Cubic Ca3MgN from first principles

Ca3MgN was modelled from Sr3MgN (Pm-3m) by replacing Sr by Ca.

How was it computed?
r2SCAN: meta-GGA DFT (our DFT code), gave the structure
HSE06: hybrid DFT (our DFT code), relaxed for itself

Computing times, on virtual CPUs of a shared Intel Xeon server
Method | k-points | One run
r2SCAN (our DFT code) | 7×7×7 | 21 s on 1 CPU
r2SCAN+D3(BJ) (VASP) | 7×7×7 | not given
HSE06 (our DFT code) | 6×6×6 | 67 s on 2 CPUs
HSE12+SOC (our DFT code) | 6×6×6 | 2.4 min on 8 CPUs
One run is the wall time to compute the 5-atom cell from scratch, at fixed geometry with those k-points, plus any analysis of its bands, orbitals and charges, which differs between methods.

The plasma energy is the unscreened one, from the bands' slopes on the Fermi surface, which was sampled on a fine grid of its own, and not on the k-mesh. It is not the plasmon's energy, which is shifted by transitions between bands. Among metals that have been measured, Drude fits to optical data mostly come within 10% of such values for simple and noble metals. They are up to about 40% lower for transition metals and their compounds, and lower still for strongly correlated ones. The resistivity is only the part that phonons cause in a perfect, ordered crystal, by the Boltzmann equation with harmonic phonons and no thermal expansion. In tests, half of 74 compounds measured 1.1 to 2 times r2SCAN's value, or 1.2 to 2.1 times PBEsol's, in part from their defects. A quarter measured more, carbides often several times as much, and a few about a third less than was computed. HSE06 tends to make a metal's bands too wide and its moments too large, so a GGA is often nearer to measurement.

Where are the atoms?
Cubic, Pm-3m (No. 221), with a = 4.999 Å
N 1b (1/2, 1/2, 1/2)
Mg 1a (0, 0, 0)
Ca 3c (0, 1/2, 1/2)

What does the calculation predict?
Property | Method and value
Formation energy (eV/atom) | r2SCAN gives −0.502, HSE06 gives −0.396
Volume per atom (Å³) | r2SCAN gives 24.99, HSE06 gives 25.11
Resistivity from phonons at 300 K (mean over directions), in μΩ cm | r2SCAN gives 17.3
Drude plasma energy (mean over directions), in eV | r2SCAN gives 3.78

It has no band gap in r2SCAN, and the states at the Fermi level are mainly Ca s, Ca d and Mg p. It has none in HSE06 or HSE12+SOC either.

What is known of its stability?
At 0 K, r2SCAN finds no imaginary vibration in a supercell of 40 atoms.